Computed properties of Mg2HgCd3S3Te3 (P31m)

Mg2HgCd3S3Te3 was derived from MgCdSTe (Cm; itself made from CdTe by substitution) by replacing 33.3% of the Mg by Hg in an ordered pattern.

Structure relaxed by r2SCAN in our DFT code. Relaxed separately: the hybrid HSE06 (our DFT code) and PBEsol (VASP).

Computing times, on virtual CPUs of a shared AMD EPYC server
Method | k-points | One run
r2SCAN (our DFT code) | 3×4×4 | 59 s on 1 CPU
r2SCAN (VASP) | 3×4×4 | not given
PBEsol (VASP) | 3×4×4 | not given
rMGGAC (VASP) | 3×4×4 | not given
r2SCAN+SOC (our DFT code) | 3×4×4 | 63 s on 2 CPUs
r2SCANh (our DFT code) | 2×2×2 | 42 s on 2 CPUs
HSE06 (our DFT code) | 2×2×2 | 50 s on 1 CPU
One run is the wall time to compute the 12-atom cell from scratch, at fixed geometry with those k-points, plus any analysis of its bands, orbitals and charges, which differs between methods. Semilocal runs correct the energies, forces and stresses of r2SCANh (our DFT code) and HSE06 (our DFT code) for a coarse k-mesh, and a single run's time leaves them out.

Spin-orbit coupling is left out of the properties listed below, though the crystal holds Hg and Te. The formation energy's elemental references include the S8 molecule. The HSE06 k-mesh is coarse, which can put its gap about 0.1 eV off.

data_Mg2HgCd3S3Te3
_symmetry_space_group_name_H-M 'P31m'
_symmetry_Int_Tables_number 157
_cell_length_a 7.558
_cell_length_b 7.558
_cell_length_c 7.144
_cell_angle_alpha 90
_cell_angle_beta 90
_cell_angle_gamma 120
loop_
_atom_site_label
_atom_site_fract_x
_atom_site_fract_y
_atom_site_fract_z
Hg1 0 0 0.0133
Mg1 0.3333 0.6667 0.0336
S1 0 0 0.3793
S2 0.3333 0.6667 0.3733
Cd1 0 0.3323 0.4756
Te1 0 0.3436 0.8723

Band gap (eV): r2SCAN gives 0.79, HSE06 gives 1.20, PBEsol gives 0.25
Formation energy (eV/atom): r2SCAN gives −0.772, HSE06 gives −0.763, PBEsol gives −0.582
Volume per atom (Å³): r2SCAN gives 29.45, HSE06 gives 29.48, PBEsol gives 28.82
Bulk modulus (GPa): PBEsol gives 47
Harmonic-mean electron mass (m_e): r2SCAN gives 0.158, HSE06 gives 0.168
Harmonic-mean hole mass (m_e): r2SCAN gives 0.37, HSE06 gives 0.37

In r2SCAN the gap is direct in this ordered cell; the valence edge is mainly Te p.

At 0 K, r2SCAN finds no imaginary vibration at the zone centre.